Relaxed structures: ZrNbNO3

Films of ZrNbNO3 with (100) faces were cut to different thicknesses. Each has the bulk's composition, and bare surfaces. Indices refer to the conventional cell of the ordered crystal (P21). The in-plane lattice was held at the bulk's, and all atoms relaxed.

The (100) surface of ZrNbNO3 (P21), 5.0 Å film, relaxed in HSE06:
12
Lattice="5.0915 0 0 0 5.2842 0 0 0 17.4138" pbc="T T F"
O 1.582 1.873 6.583
O 1.169 4.575 6.654
Nb 2.106 0.449 7.726
Zr 0.367 3.004 7.674
O 3.779 1.838 8.232
N 3.721 4.546 8.31
N 1.175 1.549 9.103
O 1.233 4.257 9.182
Nb 4.652 0.362 9.688
Zr 2.913 3.091 9.74
O 3.715 1.52 10.76
O 4.128 4.222 10.831

The (100) surface of ZrNbNO3 (P21), 5.0 Å film, relaxed in PBEsol:
12
Lattice="5.0969 0 0 0 5.2756 0 0 0 17.4138" pbc="T T F"
O 1.588 1.875 6.592
O 1.161 4.567 6.649
Nb 2.11 0.439 7.739
Zr 0.366 3.002 7.689
O 3.787 1.81 8.225
N 3.726 4.513 8.289
N 1.178 1.572 9.125
O 1.238 4.275 9.189
Nb 4.659 0.37 9.675
Zr 2.914 3.083 9.725
O 3.71 1.518 10.765
O 4.136 4.21 10.822

The (100) surface of ZrNbNO3 (P21), 5.0 Å film, relaxed in r2SCAN:
12
Lattice="5.115 0 0 0 5.3075 0 0 0 17.4138" pbc="T T F"
O 1.592 1.887 6.576
O 1.169 4.597 6.644
Nb 2.118 0.448 7.724
Zr 0.368 3.017 7.673
O 3.797 1.844 8.228
N 3.739 4.562 8.302
N 1.181 1.56 9.112
O 1.24 4.278 9.186
Nb 4.675 0.366 9.69
Zr 2.925 3.104 9.741
O 3.726 1.525 10.77
O 4.15 4.235 10.837

The (100) surface of ZrNbNO3 (P21), 10.0 Å film, relaxed in HSE06:
24
Lattice="5.0915 0 0 0 5.2842 0 0 0 22.3935" pbc="T T F"
O 1.613 1.861 6.572
O 1.217 4.546 6.589
Zr 0.339 2.994 7.634
Nb 2.128 0.41 7.696
O 3.772 1.82 8.322
N 3.756 4.557 8.374
N 1.137 1.539 9.028
O 1.236 4.252 9.063
Nb 4.744 0.359 9.724
Zr 2.798 3.033 9.787
O 3.541 1.299 10.842
O 4.259 3.988 10.835
O 0.995 0.322 11.551
O 1.713 2.918 11.559
Zr 0.253 3.873 12.606
Nb 2.198 1.262 12.669
O 3.782 2.654 13.331
N 3.683 0.082 13.365
N 1.21 2.349 14.019
O 1.227 5.086 14.072
Nb 4.673 1.211 14.698
Zr 2.885 3.912 14.759
O 3.763 2.36 15.805
O 4.159 5.045 15.822

The (100) surface of ZrNbNO3 (P21), 10.0 Å film, relaxed in PBEsol:
24
Lattice="5.0969 0 0 0 5.2756 0 0 0 22.3935" pbc="T T F"
O 1.618 1.859 6.594
O 1.21 4.532 6.599
Nb 2.134 0.399 7.722
Zr 0.337 2.99 7.662
O 3.783 1.783 8.328
N 3.76 4.515 8.37
N 1.143 1.555 9.062
O 1.239 4.26 9.089
Nb 4.752 0.36 9.735
Zr 2.805 3.023 9.781
O 4.274 3.96 10.836
O 3.517 1.279 10.856
O 0.969 0.34 11.537
O 1.725 2.935 11.557
Zr 0.257 3.871 12.613
Nb 2.204 1.259 12.658
N 3.692 0.064 13.331
O 3.787 2.634 13.305
N 1.211 2.38 14.024
O 1.235 5.111 14.066
Nb 4.682 1.22 14.671
Zr 2.885 3.905 14.732
O 3.759 2.363 15.794
O 4.167 5.035 15.799

The (100) surface of ZrNbNO3 (P21), 10.0 Å film, relaxed in r2SCAN:
24
Lattice="5.115 0 0 0 5.3075 0 0 0 22.3935" pbc="T T F"
O 1.624 1.88 6.559
O 1.216 4.572 6.572
Zr 0.339 3.012 7.626
Nb 2.14 0.414 7.688
O 3.791 1.831 8.313
N 3.773 4.577 8.361
N 1.144 1.553 9.03
O 1.242 4.275 9.062
Nb 4.769 0.367 9.723
Zr 2.811 3.051 9.782
O 3.553 1.306 10.848
O 4.279 4 10.835
O 0.995 0.323 11.546
O 1.721 2.936 11.558
Zr 0.254 3.885 12.612
Nb 2.211 1.262 12.67
O 3.799 2.661 13.331
N 3.702 0.075 13.363
N 1.215 2.359 14.032
O 1.233 5.105 14.081
Nb 4.698 1.215 14.706
Zr 2.896 3.924 14.768
O 3.774 2.364 15.821
O 4.182 5.056 15.834

The (100) surface of ZrNbNO3 (P21), 14.9 Å film, relaxed in HSE06:
36
Lattice="5.0915 0 0 0 5.2842 0 0 0 27.3733" pbc="T T F"
O 1.626 1.87 6.564
O 1.215 4.553 6.577
Zr 0.34 2.999 7.624
Nb 2.133 0.411 7.683
O 3.779 1.822 8.33
N 3.758 4.562 8.365
N 1.144 1.541 9.014
O 1.232 4.256 9.049
Nb 4.754 0.367 9.717
Zr 2.786 3.035 9.784
O 4.249 3.99 10.825
O 3.552 1.303 10.856
O 1.014 0.308 11.502
O 1.732 2.924 11.555
Nb 2.232 1.229 12.638
Zr 0.212 3.863 12.59
N 3.721 0.098 13.437
O 3.785 2.628 13.41
N 1.176 2.334 13.936
O 1.239 5.088 13.963
Nb 4.778 1.203 14.736
Zr 2.758 3.853 14.783
O 4.277 4.793 15.818
O 3.56 2.124 15.872
O 1.006 1.129 16.517
O 1.703 3.726 16.548
Zr 0.24 4.681 17.589
Nb 2.208 2.065 17.656
O 3.777 3.461 18.325
N 3.689 0.891 18.359
O 1.233 0.611 19.043
N 1.212 3.154 19.008
Nb 4.679 2.021 19.69
Zr 2.886 4.718 19.749
O 4.172 0.562 20.809
O 3.76 3.163 20.796

The (100) surface of ZrNbNO3 (P21), 14.9 Å film, relaxed in r2SCAN:
36
Lattice="5.115 0 0 0 5.3075 0 0 0 27.3733" pbc="T T F"
O 1.636 1.891 6.543
O 1.214 4.582 6.552
Zr 0.338 3.02 7.606
Nb 2.146 0.419 7.667
O 3.799 1.833 8.312
N 3.775 4.584 8.344
N 1.15 1.56 9.008
O 1.238 4.279 9.039
Nb 4.779 0.376 9.707
Zr 2.8 3.055 9.771
O 4.269 4.006 10.817
O 3.566 1.311 10.855
O 1.016 0.315 11.49
O 1.737 2.942 11.545
Nb 2.245 1.234 12.634
Zr 0.213 3.879 12.588
N 3.74 0.095 13.429
O 3.801 2.642 13.405
N 1.182 2.348 13.945
O 1.244 5.109 13.968
Nb 4.803 1.209 14.739
Zr 2.771 3.871 14.786
O 4.294 4.808 15.828
O 3.573 2.128 15.883
O 1.009 1.132 16.518
O 1.712 3.745 16.557
Zr 0.242 4.695 17.603
Nb 2.222 2.067 17.666
O 3.795 3.471 18.334
N 3.707 0.883 18.365
N 1.218 3.166 19.03
O 1.242 0.609 19.061
Nb 4.704 2.024 19.707
Zr 2.896 4.73 19.768
O 4.194 0.552 20.83
O 3.772 3.168 20.821
